Mn4FeRu3Ni4Ga4 (P-43m)

This crystal was modelled from MnRuNiGa (F-43m) by replacing 25% of the Ru by Fe in an ordered pattern.

Method
We optimised the atoms and lattice with plane-wave PBEsol in VASP, keeping the symmetry. For comparison we relaxed it with the hybrid HSE06 (our DFT code).

Computing times, on virtual CPUs of a shared AMD EPYC server
Method | k-points | One run
PBEsol (VASP) | 6×6×6 | not given
r2SCAN (our DFT code) | 6×6×6 | 96 s on 2 CPUs
HSE06 (our DFT code) | 6×6×6 | 2.5 min on 16 CPUs
One run is the wall time to compute the 16-atom cell from scratch, at fixed geometry with those k-points, plus any analysis of its bands, orbitals and charges, which differs between methods.

The formation energy's elemental references include antiferromagnetic fcc Mn. The orbital moments come from the runs for the magnetic anisotropy, which add spin-orbit coupling to each method's collinear density on a finer k-mesh than the one listed (in the first method, 8×8×8), with the spins along a cube axis. The element is Mn. Such a moment is a mean over its atoms, is positive along an atom's spin, and counts only what lies near the atom, in a way that differs between programs. In tests, PBEsol's were about right for Ni, but 25 to 40% below the measured ones for Fe and Co. HSE06 tends to make a metal's bands too wide and its moments too large, so a GGA is often nearer to measurement. The spins were started parallel, and another order may lie lower.

Properties
Method | Formation energy (eV/atom) | Spin moment per atom (μB) | Volume per atom (Å³) | Orbital moment of the most magnetic element (μB)
PBEsol | −0.204 | 1.00 | 12.21 | 0.027
HSE06 | n/a | 1.40 | n/a | n/a

It has no band gap in PBEsol, and the states at the Fermi level are mainly Mn d and Ru d. It has none in HSE06 either.

Stability
At 0 K, PBEsol in our DFT code finds no imaginary vibration at the zone centre.

Structure
The crystal is cubic (P-43m). Its primitive cell in extended XYZ format, in Å:
16
Lattice="0 5.8025 0 0 0 5.8025 5.8025 0 0" pbc="T T T"
Mn 0.022 0.022 0.022
Mn 2.88 0.022 2.88
Mn 2.88 2.88 0.022
Mn 0.022 2.88 2.88
Ni 4.352 4.352 4.352
Ni 1.451 4.352 1.451
Ni 1.451 1.451 4.352
Ni 4.352 1.451 1.451
Ga 2.866 2.866 2.866
Ga 0.035 2.866 0.035
Ga 0.035 0.035 2.866
Ga 2.866 0.035 0.035
Fe 1.451 1.451 1.451
Ru 4.352 1.451 4.352
Ru 4.352 4.352 1.451
Ru 1.451 4.352 4.352